Relaxed structures: SrLaPt2P2

In SrLaPt2P2, every Pt atom was replaced by Cu, Ag or Au. Each began in the structure of SrLaPt2P2, and the atoms and the lattice relaxed within its symmetry.

SrLaPt2P2 (P-3m1), relaxed in LDA (VASP):
{"group": "P-3m1", "cell": {"a": 4.122, "c": 8.42}, "sites": [["La", "1b", 0, 0, 0.5], ["P", "2d", "1/3", "2/3", 0.7384], ["Pt", "2d", "1/3", "2/3", 0.2545], ["Sr", "1a", 0, 0, 0]]}

SrLaPt2P2 (P-3m1), relaxed in SOGGA (VASP):
{"group": "P-3m1", "cell": {"a": 4.123, "c": 8.468}, "sites": [["La", "1b", 0, 0, 0.5], ["P", "2d", "1/3", "2/3", 0.7378], ["Pt", "2d", "1/3", "2/3", 0.2558], ["Sr", "1a", 0, 0, 0]]}

SrLaPt2P2 (P-3m1), relaxed in rSCAN (GPAW):
{"group": "P-3m1", "cell": {"a": 4.182, "c": 8.581}, "sites": [["La", "1b", 0, 0, 0.5], ["P", "2d", "1/3", "2/3", 0.7398], ["Pt", "2d", "1/3", "2/3", 0.2563], ["Sr", "1a", 0, 0, 0]]}

SrLaCu2P2 (P-3m1), relaxed in PBEsol (our DFT code):
{"group": "P-3m1", "cell": {"a": 4.019, "c": 8.451}, "sites": [["Cu", "2d", "1/3", "2/3", 0.2627], ["La", "1b", 0, 0, 0.5], ["P", "2d", "1/3", "2/3", 0.745], ["Sr", "1a", 0, 0, 0]]}

SrLaCu2P2 (P-3m1), relaxed in LDA (VASP):
{"group": "P-3m1", "cell": {"a": 3.99, "c": 8.378}, "sites": [["Cu", "2d", "1/3", "2/3", 0.2627], ["La", "1b", 0, 0, 0.5], ["P", "2d", "1/3", "2/3", 0.746], ["Sr", "1a", 0, 0, 0]]}

SrLaCu2P2 (P-3m1), relaxed in SOGGA (VASP):
{"group": "P-3m1", "cell": {"a": 4.01, "c": 8.408}, "sites": [["Cu", "2d", "1/3", "2/3", 0.2632], ["La", "1b", 0, 0, 0.5], ["P", "2d", "1/3", "2/3", 0.7441], ["Sr", "1a", 0, 0, 0]]}

SrLaCu2P2 (P-3m1), relaxed in rSCAN (GPAW):
{"group": "P-3m1", "cell": {"a": 4.062, "c": 8.56}, "sites": [["Cu", "2d", "1/3", "2/3", 0.2629], ["La", "1b", 0, 0, 0.5], ["P", "2d", "1/3", "2/3", 0.7461], ["Sr", "1a", 0, 0, 0]]}

SrLaAg2P2 (P-3m1), relaxed in PBEsol (our DFT code):
{"group": "P-3m1", "cell": {"a": 4.297, "c": 8.307}, "sites": [["Ag", "2d", "1/3", "2/3", 0.2606], ["La", "1b", 0, 0, 0.5], ["P", "2d", "1/3", "2/3", 0.7423], ["Sr", "1a", 0, 0, 0]]}

SrLaAg2P2 (P-3m1), relaxed in LDA (VASP):
{"group": "P-3m1", "cell": {"a": 4.262, "c": 8.233}, "sites": [["Ag", "2d", "1/3", "2/3", 0.2604], ["La", "1b", 0, 0, 0.5], ["P", "2d", "1/3", "2/3", 0.7436], ["Sr", "1a", 0, 0, 0]]}

SrLaAg2P2 (P-3m1), relaxed in SOGGA (VASP):
{"group": "P-3m1", "cell": {"a": 4.282, "c": 8.261}, "sites": [["Ag", "2d", "1/3", "2/3", 0.2608], ["La", "1b", 0, 0, 0.5], ["P", "2d", "1/3", "2/3", 0.7408], ["Sr", "1a", 0, 0, 0]]}

SrLaAg2P2 (P-3m1), relaxed in rSCAN (GPAW):
{"group": "P-3m1", "cell": {"a": 4.351, "c": 8.409}, "sites": [["Ag", "2d", "1/3", "2/3", 0.2615], ["La", "1b", 0, 0, 0.5], ["P", "2d", "1/3", "2/3", 0.7451], ["Sr", "1a", 0, 0, 0]]}

SrLaAu2P2 (P-3m1), relaxed in PBEsol (our DFT code):
{"group": "P-3m1", "cell": {"a": 4.253, "c": 8.476}, "sites": [["Au", "2d", "1/3", "2/3", 0.2606], ["La", "1b", 0, 0, 0.5], ["P", "2d", "1/3", "2/3", 0.7435], ["Sr", "1a", 0, 0, 0]]}

SrLaAu2P2 (P-3m1), relaxed in LDA (VASP):
{"group": "P-3m1", "cell": {"a": 4.228, "c": 8.396}, "sites": [["Au", "2d", "1/3", "2/3", 0.2606], ["La", "1b", 0, 0, 0.5], ["P", "2d", "1/3", "2/3", 0.7451], ["Sr", "1a", 0, 0, 0]]}

SrLaAu2P2 (P-3m1), relaxed in SOGGA (VASP):
{"group": "P-3m1", "cell": {"a": 4.231, "c": 8.445}, "sites": [["Au", "2d", "1/3", "2/3", 0.2601], ["La", "1b", 0, 0, 0.5], ["P", "2d", "1/3", "2/3", 0.7414], ["Sr", "1a", 0, 0, 0]]}

SrLaAu2P2 (P-3m1), relaxed in rSCAN (GPAW):
{"group": "P-3m1", "cell": {"a": 4.312, "c": 8.563}, "sites": [["Au", "2d", "1/3", "2/3", 0.2631], ["La", "1b", 0, 0, 0.5], ["P", "2d", "1/3", "2/3", 0.7478], ["Sr", "1a", 0, 0, 0]]}

SrLaCu2P2 (P-3m1), held on the lattice of SrLaPt2P2, relaxed in r2SCAN (our DFT code):
{"group": "P-3m1", "cell": {"a": 4.172, "c": 8.602}, "sites": [["Cu", "2d", "1/3", "2/3", 0.2656], ["La", "1b", 0, 0, 0.5], ["P", "2d", "1/3", "2/3", 0.7449], ["Sr", "1a", 0, 0, 0]]}

SrLaCu2P2 (P-3m1), held on the lattice of SrLaPt2P2, relaxed in PBEsol (our DFT code):
{"group": "P-3m1", "cell": {"a": 4.139, "c": 8.498}, "sites": [["Cu", "2d", "1/3", "2/3", 0.2658], ["La", "1b", 0, 0, 0.5], ["P", "2d", "1/3", "2/3", 0.7427], ["Sr", "1a", 0, 0, 0]]}

SrLaCu2P2 (P-3m1), held on the lattice of SrLaPt2P2, relaxed in LDA (VASP):
{"group": "P-3m1", "cell": {"a": 4.122, "c": 8.42}, "sites": [["Cu", "2d", "1/3", "2/3", 0.266], ["La", "1b", 0, 0, 0.5], ["P", "2d", "1/3", "2/3", 0.7435], ["Sr", "1a", 0, 0, 0]]}

SrLaCu2P2 (P-3m1), held on the lattice of SrLaPt2P2, relaxed in SOGGA (VASP):
{"group": "P-3m1", "cell": {"a": 4.123, "c": 8.468}, "sites": [["Cu", "2d", "1/3", "2/3", 0.266], ["La", "1b", 0, 0, 0.5], ["P", "2d", "1/3", "2/3", 0.7416], ["Sr", "1a", 0, 0, 0]]}

SrLaCu2P2 (P-3m1), held on the lattice of SrLaPt2P2, relaxed in rSCAN (GPAW):
{"group": "P-3m1", "cell": {"a": 4.182, "c": 8.582}, "sites": [["Cu", "2d", "1/3", "2/3", 0.2656], ["La", "1b", 0, 0, 0.5], ["P", "2d", "1/3", "2/3", 0.7445], ["Sr", "1a", 0, 0, 0]]}
